Relaxed structures: CdIn2O4

In CdIn2O4, one In atom in 8 was replaced by Nb, Pd or Ta. All runs used one cell of 28 atoms, in which the atoms and the lattice relaxed.

CdIn2O4 (I41/amd), relaxed in vdW-DF3-opt2 (Quantum ESPRESSO):
{"group": "I4_1/amd", "origin": 2, "cell": {"a": 6.531, "c": 9.234}, "sites": [["Cd", "4b", 0, 0.25, 0.375], ["In", "8c", 0, 0, 0], ["O", "16h", 0, 0.0263, 0.7631]]}

Nb substituting for In in CdIn2O4 (I41/amd), 1 in 8, spin-polarized, relaxed in r2SCAN (our DFT code):
{"group": "P2/m", "cell": {"a": 6.553, "b": 6.54, "c": 9.161, "beta": 90.18}, "sites": [["Cd", "2m", 0.2573, 0, 0.6244], ["Cd", "2n", 0.248, 0.5, 0.8744], ["In", "1d", 0.5, 0, 0], ["In", "1f", 0, 0.5, 0.5], ["In", "1h", 0.5, 0.5, 0.5], ["In", "4o", 0.25, 0.2522, 0.2495], ["Nb", "1a", 0, 0, 0], ["O", "2m", 0.013, 0, 0.2205], ["O", "2m", 0.4636, 0, 0.237], ["O", "2n", 0.0299, 0.5, 0.2606], ["O", "2n", 0.473, 0.5, 0.2593], ["O", "4o", 0.2415, 0.2151, 0.008], ["O", "4o", 0.2489, 0.2764, 0.4868]]}

Nb substituting for In in CdIn2O4 (I41/amd), 1 in 8, spin-polarized, relaxed in PBEsol (our DFT code) (doubtful):
{"group": "P2/m", "cell": {"a": 6.544, "b": 6.533, "c": 9.201, "beta": 90.2}, "sites": [["Cd", "2m", 0.2576, 0, 0.6252], ["Cd", "2n", 0.2478, 0.5, 0.8709], ["In", "1d", 0.5, 0, 0], ["In", "1f", 0, 0.5, 0.5], ["In", "1h", 0.5, 0.5, 0.5], ["In", "4o", 0.2489, 0.2516, 0.2517], ["Nb", "1a", 0, 0, 0], ["O", "2m", 0.0123, 0, 0.2191], ["O", "2m", 0.4648, 0, 0.2327], ["O", "2n", 0.0292, 0.5, 0.2609], ["O", "2n", 0.4724, 0.5, 0.2574], ["O", "4o", 0.2271, 0.2127, 0.0062], ["O", "4o", 0.249, 0.2751, 0.4878]]}

Nb substituting for In in CdIn2O4 (I41/amd), 1 in 8, spin-polarized, relaxed in r2SCAN+D3(BJ) (our DFT code):
{"group": "P2/m", "cell": {"a": 6.536, "b": 6.523, "c": 9.127, "beta": 90.14}, "sites": [["Cd", "2m", 0.257, 0, 0.6246], ["Cd", "2n", 0.2478, 0.5, 0.8746], ["In", "1d", 0.5, 0, 0], ["In", "1f", 0, 0.5, 0.5], ["In", "1h", 0.5, 0.5, 0.5], ["In", "4o", 0.2502, 0.2522, 0.2496], ["Nb", "1a", 0, 0, 0], ["O", "2m", 0.0134, 0, 0.2209], ["O", "2m", 0.464, 0, 0.2373], ["O", "2n", 0.0298, 0.5, 0.2604], ["O", "2n", 0.4734, 0.5, 0.2591], ["O", "4o", 0.2418, 0.2152, 0.008], ["O", "4o", 0.2488, 0.2763, 0.4871]]}

Pd substituting for In in CdIn2O4 (I41/amd), 1 in 8, relaxed in r2SCAN (our DFT code):
{"group": "P2/m", "cell": {"a": 6.502, "b": 6.517, "c": 9.104, "beta": 90.47}, "sites": [["Cd", "2m", 0.2511, 0, 0.6288], ["Cd", "2n", 0.2519, 0.5, 0.8763], ["In", "1d", 0.5, 0, 0], ["In", "1f", 0, 0.5, 0.5], ["In", "1h", 0.5, 0.5, 0.5], ["In", "4o", 0.247, 0.2505, 0.2473], ["O", "2m", 0.0207, 0, 0.2225], ["O", "2m", 0.468, 0, 0.2386], ["O", "2n", 0.0254, 0.5, 0.2618], ["O", "2n", 0.4712, 0.5, 0.2621], ["O", "4o", 0.2476, 0.2198, 0.0098], ["O", "4o", 0.248, 0.2744, 0.4871], ["Pd", "1a", 0, 0, 0]]}

Pd substituting for In in CdIn2O4 (I41/amd), 1 in 8, relaxed in PBEsol (our DFT code):
{"group": "P2/m", "cell": {"a": 6.489, "b": 6.507, "c": 9.093, "beta": 90.49}, "sites": [["Cd", "2m", 0.2507, 0, 0.6291], ["Cd", "2n", 0.2522, 0.5, 0.8772], ["In", "1d", 0.5, 0, 0], ["In", "1f", 0, 0.5, 0.5], ["In", "1h", 0.5, 0.5, 0.5], ["In", "4o", 0.2468, 0.2506, 0.2473], ["O", "2m", 0.0197, 0, 0.2217], ["O", "2m", 0.4689, 0, 0.2389], ["O", "2n", 0.0241, 0.5, 0.2615], ["O", "2n", 0.4719, 0.5, 0.2615], ["O", "4o", 0.2449, 0.2187, 0.0092], ["O", "4o", 0.248, 0.2734, 0.4874], ["Pd", "1a", 0, 0, 0]]}

Pd substituting for In in CdIn2O4 (I41/amd), 1 in 8, relaxed in r2SCAN+D3(BJ) (our DFT code):
{"group": "P2/m", "cell": {"a": 6.482, "b": 6.499, "c": 9.077, "beta": 90.49}, "sites": [["Cd", "2m", 0.2508, 0, 0.6288], ["Cd", "2n", 0.2522, 0.5, 0.8764], ["In", "1d", 0.5, 0, 0], ["In", "1f", 0, 0.5, 0.5], ["In", "1h", 0.5, 0.5, 0.5], ["In", "4o", 0.2469, 0.2505, 0.2473], ["O", "2m", 0.0204, 0, 0.2228], ["O", "2m", 0.4682, 0, 0.2388], ["O", "2n", 0.0251, 0.5, 0.2617], ["O", "2n", 0.4713, 0.5, 0.2619], ["O", "4o", 0.2475, 0.2199, 0.0096], ["O", "4o", 0.248, 0.2742, 0.4872], ["Pd", "1a", 0, 0, 0]]}

Ta substituting for In in CdIn2O4 (I41/amd), 1 in 8, relaxed in r2SCAN (our DFT code):
{"group": "P2/m", "cell": {"a": 6.556, "b": 6.549, "c": 9.24, "beta": 90.2}, "sites": [["Cd", "2m", 0.2581, 0, 0.6254], ["Cd", "2n", 0.2474, 0.5, 0.87], ["In", "1d", 0.5, 0, 0], ["In", "1f", 0, 0.5, 0.5], ["In", "1h", 0.5, 0.5, 0.5], ["In", "4o", 0.2494, 0.252, 0.2525], ["O", "2m", 0.0133, 0, 0.2174], ["O", "2m", 0.4637, 0, 0.2306], ["O", "2n", 0.0304, 0.5, 0.2618], ["O", "2n", 0.4716, 0.5, 0.2583], ["O", "4o", 0.2246, 0.2109, 0.0067], ["O", "4o", 0.2489, 0.2757, 0.4871], ["Ta", "1a", 0, 0, 0]]}

Ta substituting for In in CdIn2O4 (I41/amd), 1 in 8, relaxed in PBEsol (our DFT code):
{"group": "P2/m", "cell": {"a": 6.546, "b": 6.537, "c": 9.226, "beta": 90.17}, "sites": [["Cd", "2m", 0.2579, 0, 0.6255], ["Cd", "2n", 0.2471, 0.5, 0.8701], ["In", "1d", 0.5, 0, 0], ["In", "1f", 0, 0.5, 0.5], ["In", "1h", 0.5, 0.5, 0.5], ["In", "4o", 0.2494, 0.2519, 0.2524], ["O", "2m", 0.0119, 0, 0.2178], ["O", "2m", 0.4648, 0, 0.2311], ["O", "2n", 0.0298, 0.5, 0.2614], ["O", "2n", 0.4727, 0.5, 0.2577], ["O", "4o", 0.2242, 0.212, 0.006], ["O", "4o", 0.249, 0.2748, 0.4877], ["Ta", "1a", 0, 0, 0]]}

Ta substituting for In in CdIn2O4 (I41/amd), 1 in 8, relaxed in vdW-DF3-opt2 (Quantum ESPRESSO):
{"group": "P2/m", "cell": {"a": 6.58, "b": 6.572, "c": 9.272, "beta": 90.19}, "sites": [["Cd", "2m", 0.2581, 0, 0.6254], ["Cd", "2n", 0.2476, 0.5, 0.8701], ["In", "1d", 0.5, 0, 0], ["In", "1f", 0, 0.5, 0.5], ["In", "1h", 0.5, 0.5, 0.5], ["In", "4o", 0.2491, 0.252, 0.2525], ["O", "2m", 0.0125, 0, 0.2177], ["O", "2m", 0.4636, 0, 0.2305], ["O", "2n", 0.0304, 0.5, 0.2618], ["O", "2n", 0.4716, 0.5, 0.2581], ["O", "4o", 0.2243, 0.2115, 0.0064], ["O", "4o", 0.249, 0.2757, 0.4873], ["Ta", "1a", 0, 0, 0]]}

Ta substituting for In in CdIn2O4 (I41/amd), 1 in 8, relaxed in r2SCAN+D3(BJ) (our DFT code):
{"group": "P2/m", "cell": {"a": 6.541, "b": 6.529, "c": 9.208, "beta": 90.17}, "sites": [["Cd", "2m", 0.2586, 0, 0.6256], ["Cd", "2n", 0.2478, 0.5, 0.8703], ["In", "1d", 0.5, 0, 0], ["In", "1f", 0, 0.5, 0.5], ["In", "1h", 0.5, 0.5, 0.5], ["In", "4o", 0.2492, 0.252, 0.2526], ["O", "2m", 0.013, 0, 0.2179], ["O", "2m", 0.4638, 0, 0.2309], ["O", "2n", 0.03, 0.5, 0.2616], ["O", "2n", 0.4715, 0.5, 0.258], ["O", "4o", 0.2248, 0.2113, 0.0066], ["O", "4o", 0.249, 0.2756, 0.4875], ["Ta", "1a", 0, 0, 0]]}
